Relaxed structures: KICl2

One point defect at a time was put into KICl2: I vacancy (2-fold site); Cl-on-I antisite (3-fold site). The perfect cell has 32 atoms. Its lattice was held, and the atoms relaxed.

KICl2 (P21/c), relaxed in PBEsol (GPAW):
{"group": "P2_1/c", "cell": {"a": 8.354, "b": 10.911, "c": 12.038, "beta": 107.73}, "sites": [["Cl", "4e", 0.1048, 0.6763, 0.1641], ["Cl", "4e", 0.2371, 0.5095, 0.5926], ["Cl", "4e", 0.3232, 0.2018, 0.7355], ["Cl", "4e", 0.3657, 0.6439, 0.932], ["I", "4e", 0.1308, 0.0171, 0.3851], ["I", "4e", 0.2852, 0.0995, 0.9173], ["K", "4e", 0.0323, 0.6974, 0.4099], ["K", "4e", 0.4589, 0.5556, 0.1907]]}

KICl2 (P21/c), relaxed in PBE (CP2K):
{"group": "P2_1/c", "cell": {"a": 8.76, "b": 11.563, "c": 12.473, "beta": 108.78}, "sites": [["Cl", "4e", 0.1119, 0.6711, 0.17], ["Cl", "4e", 0.2335, 0.0012, 0.0824], ["Cl", "4e", 0.3296, 0.2047, 0.7375], ["Cl", "4e", 0.3516, 0.632, 0.9328], ["I", "4e", 0.1204, 0.0202, 0.3818], ["I", "4e", 0.2874, 0.1065, 0.9135], ["K", "4e", 0.0332, 0.7009, 0.4146], ["K", "4e", 0.463, 0.5489, 0.1933]]}

A neutral I vacancy (2-fold site) in KICl2 (P21/c), 32-atom cell, spin-polarized, relaxed in PBEsol (GPAW):
31
Lattice="8.3541 0 -0.0029 0 10.9106 0 -3.6618 0 11.4674" pbc="T T T"
K 7.822 2.326 0.843
Cl 4.977 3.856 0.801
I 5.628 9.846 0.912
I 6.753 5.628 1.355
Cl 1.086 10.793 1.643
Cl 0.172 7.353 1.952
K 3.082 6.077 2.244
Cl 1.741 3.343 2.725
Cl 4.569 8.775 2.987
K 3.49 0.814 3.215
Cl 6.406 1.929 3.669
I -0.3 0.126 4.322
Cl 4.806 5.308 4.723
K -1.411 7.566 4.731
I 0.812 4.497 4.829
Cl 1.321 9.254 5.036
Cl 3.541 1.418 6.241
K 6.109 3.306 6.779
Cl -0.173 5.724 6.821
I 3.827 6.529 6.771
I 5.291 10.61 6.949
Cl -1.389 8.896 7.784
K 1.408 10.414 7.957
Cl 0.095 2.121 8.129
Cl 2.915 7.659 8.86
K 1.458 4.597 9.192
Cl 4.439 3.529 9.479
I -2.152 5.268 10.145
Cl 3.114 0.112 10.422
K -3.01 8.804 10.641
Cl -0.37 6.996 10.758

A neutral Cl-on-I antisite (3-fold site) in KICl2 (P21/c), 32-atom cell, relaxed in PBEsol (GPAW):
32
Lattice="8.3541 0 -0.0029 0 10.9106 0 -3.6618 0 11.4674" pbc="T T T"
Cl 5.217 4.092 0.877
I 5.682 9.852 0.945
K 7.776 2.286 1.037
Cl 1.595 10.819 1.072
Cl 6.873 5.631 1.333
Cl 0.135 7.173 1.811
K 3.136 6.091 2.196
Cl 1.901 3.255 2.694
Cl 4.713 8.696 3.02
K 3.389 0.576 3.544
Cl 6.257 1.904 3.85
I -0.318 0.158 4.405
Cl 4.882 5.326 4.664
K -1.222 7.557 4.671
I 0.892 4.352 4.781
Cl 1.468 9.298 4.931
Cl 3.225 1.549 6.503
I 3.84 6.534 6.662
K 5.931 3.281 6.763
Cl -0.174 5.525 6.788
I 5.017 10.702 7.045
Cl -1.552 8.968 7.616
K 1.303 10.313 7.906
Cl 0.013 2.21 8.466
Cl 2.845 7.664 8.737
K 1.54 4.883 9.329
Cl 4.392 3.529 9.551
I -2.191 5.275 10.141
Cl 3.038 0.168 10.416
K -3.112 8.769 10.441
I -0.994 1.089 10.537
Cl -0.421 7.047 10.7

A neutral Cl-on-I antisite (3-fold site) in KICl2 (P21/c), 32-atom cell, relaxed in PBE (CP2K):
32
Lattice="8.7595 0 -0.066 0 11.5632 0 -3.9261 0 11.839" pbc="T T T"
Cl 5.684 4.538 0.859
Cl 1.687 0.015 0.959
K 8.16 2.437 0.951
I 5.896 10.324 0.966
Cl 7.358 6.092 1.382
Cl 0.231 7.627 1.975
K 3.339 6.331 2.261
Cl 2.02 3.397 2.772
Cl 4.849 9.143 3.042
K 3.5 0.511 3.586
Cl 6.477 1.963 3.829
I -0.459 0.209 4.488
I 0.929 4.519 4.856
Cl 5.061 5.779 4.922
K -1.334 8.038 4.868
Cl 1.36 10.001 5.075
Cl 3.458 1.491 6.653
K 6.17 3.427 6.862
Cl -0.227 5.719 6.856
I 3.914 7.026 6.898
I 5.288 11.298 7.258
Cl -1.641 9.561 7.933
K 1.32 11.025 8.16
Cl 0.002 2.398 8.749
Cl 2.836 8.185 8.967
K 1.519 5.275 9.564
Cl 4.461 3.779 9.726
I -2.49 5.53 10.428
Cl 3.082 0.033 10.829
I -1.081 1.243 10.814
K -3.362 9.24 10.839
Cl -0.672 7.296 11.039
